Relaxed structures: Zn2SiO4

Biaxial strain was applied to Zn2SiO4 in the (100) plane. Positive strain is tensile. The atoms and the rest of the lattice relaxed, so that the only stress is the imposed one.

Zn2SiO4 (Imma), relaxed in r2SCAN (VASP):
{"group": "Imma", "cell": {"a": 5.75, "b": 11.515, "c": 8.395}, "sites": [["O", "4e", 0, 0.25, 0.2147], ["O", "4e", 0, 0.25, 0.7149], ["O", "8h", 0, 0.0121, 0.7431], ["O", "16j", 0.2365, 0.123, 0.5085], ["Si", "8h", 0, 0.1208, 0.6172], ["Zn", "4a", 0, 0, 0], ["Zn", "4e", 0, 0.25, 0.9694], ["Zn", "8g", 0.25, 0.1258, 0.25]]}

Zn2SiO4 (Imma), -1.2% biaxial strain in the (100) plane, relaxed in r2SCAN (VASP):
{"group": "Imma", "cell": {"a": 5.807, "b": 11.377, "c": 8.294}, "sites": [["O", "4e", 0, 0.25, 0.2145], ["O", "4e", 0, 0.25, 0.7172], ["O", "8h", 0, 0.0111, 0.7448], ["O", "16j", 0.2348, 0.1229, 0.5086], ["Si", "8h", 0, 0.1204, 0.617], ["Zn", "4a", 0, 0, 0], ["Zn", "4e", 0, 0.25, 0.9687], ["Zn", "8g", 0.25, 0.126, 0.25]]}

Zn2SiO4 (Imma), -1.2% biaxial strain in the (100) plane, relaxed in PBEsol (VASP):
{"group": "Imma", "cell": {"a": 5.813, "b": 11.386, "c": 8.295}, "sites": [["O", "4e", 0, 0.25, 0.2139], ["O", "4e", 0, 0.25, 0.7182], ["O", "8h", 0, 0.0103, 0.7455], ["O", "16j", 0.2357, 0.123, 0.5078], ["Si", "8h", 0, 0.12, 0.617], ["Zn", "4a", 0, 0, 0], ["Zn", "4e", 0, 0.25, 0.9687], ["Zn", "8g", 0.25, 0.1262, 0.25]]}

Zn2SiO4 (Imma), -2.4% biaxial strain in the (100) plane, relaxed in r2SCAN (VASP):
{"group": "Imma", "cell": {"a": 5.869, "b": 11.239, "c": 8.193}, "sites": [["O", "4e", 0, 0.25, 0.2145], ["O", "4e", 0, 0.25, 0.7192], ["O", "8h", 0, 0.0101, 0.7464], ["O", "16j", 0.233, 0.1229, 0.5086], ["Si", "8h", 0, 0.12, 0.6167], ["Zn", "4a", 0, 0, 0], ["Zn", "4e", 0, 0.25, 0.9686], ["Zn", "8g", 0.25, 0.1261, 0.25]]}

Zn2SiO4 (Imma), -2.4% biaxial strain in the (100) plane, relaxed in PBEsol (VASP):
{"group": "Imma", "cell": {"a": 5.878, "b": 11.247, "c": 8.194}, "sites": [["O", "4e", 0, 0.25, 0.2139], ["O", "4e", 0, 0.25, 0.7201], ["O", "8h", 0, 0.0092, 0.747], ["O", "16j", 0.234, 0.1229, 0.5079], ["Si", "8h", 0, 0.1196, 0.6166], ["Zn", "4a", 0, 0, 0], ["Zn", "4e", 0, 0.25, 0.9686], ["Zn", "8g", 0.25, 0.1264, 0.25]]}

Zn2SiO4 (Imma), -3.6% biaxial strain in the (100) plane, relaxed in r2SCAN (VASP):
{"group": "Imma", "cell": {"a": 5.935, "b": 11.101, "c": 8.093}, "sites": [["O", "4e", 0, 0.25, 0.2852], ["O", "4e", 0, 0.25, 0.7789], ["O", "8h", 0, 0.009, 0.7522], ["O", "16j", 0.2313, 0.1228, 0.9913], ["Si", "8h", 0, 0.1196, 0.8837], ["Zn", "4b", 0, 0, 0.5], ["Zn", "4e", 0, 0.25, 0.5311], ["Zn", "8g", 0.25, 0.1264, 0.25]]}

Zn2SiO4 (Imma), -3.6% biaxial strain in the (100) plane, relaxed in PBEsol (VASP):
{"group": "Imma", "cell": {"a": 5.949, "b": 11.109, "c": 8.094}, "sites": [["O", "4e", 0, 0.25, 0.2141], ["O", "4e", 0, 0.25, 0.7218], ["O", "8h", 0, 0.0081, 0.7483], ["O", "16j", 0.2323, 0.1229, 0.508], ["Si", "8h", 0, 0.1192, 0.616], ["Zn", "4a", 0, 0, 0], ["Zn", "4e", 0, 0.25, 0.9688], ["Zn", "8g", 0.25, 0.1266, 0.25]]}

Zn2SiO4 (Imma), -3.6% biaxial strain in the (100) plane, other dimensions held, relaxed in r2SCAN (VASP):
{"group": "Imma", "cell": {"a": 5.75, "b": 11.101, "c": 8.093}, "sites": [["O", "4e", 0, 0.25, 0.2182], ["O", "4e", 0, 0.25, 0.7213], ["O", "8h", 0, 0.0097, 0.7469], ["O", "16j", 0.2349, 0.1232, 0.508], ["Si", "8h", 0, 0.1201, 0.6173], ["Zn", "4a", 0, 0, 0], ["Zn", "4e", 0, 0.25, 0.9703], ["Zn", "8g", 0.25, 0.126, 0.25]]}

Zn2SiO4 (Imma), -3.6% biaxial strain in the (100) plane, other dimensions held, relaxed in PBEsol (VASP):
{"group": "Imma", "cell": {"a": 5.753, "b": 11.109, "c": 8.094}, "sites": [["O", "4e", 0, 0.25, 0.2176], ["O", "4e", 0, 0.25, 0.7221], ["O", "8h", 0, 0.0089, 0.7476], ["O", "16j", 0.2359, 0.1233, 0.5072], ["Si", "8h", 0, 0.1198, 0.6172], ["Zn", "4a", 0, 0, 0], ["Zn", "4e", 0, 0.25, 0.97], ["Zn", "8g", 0.25, 0.1262, 0.25]]}
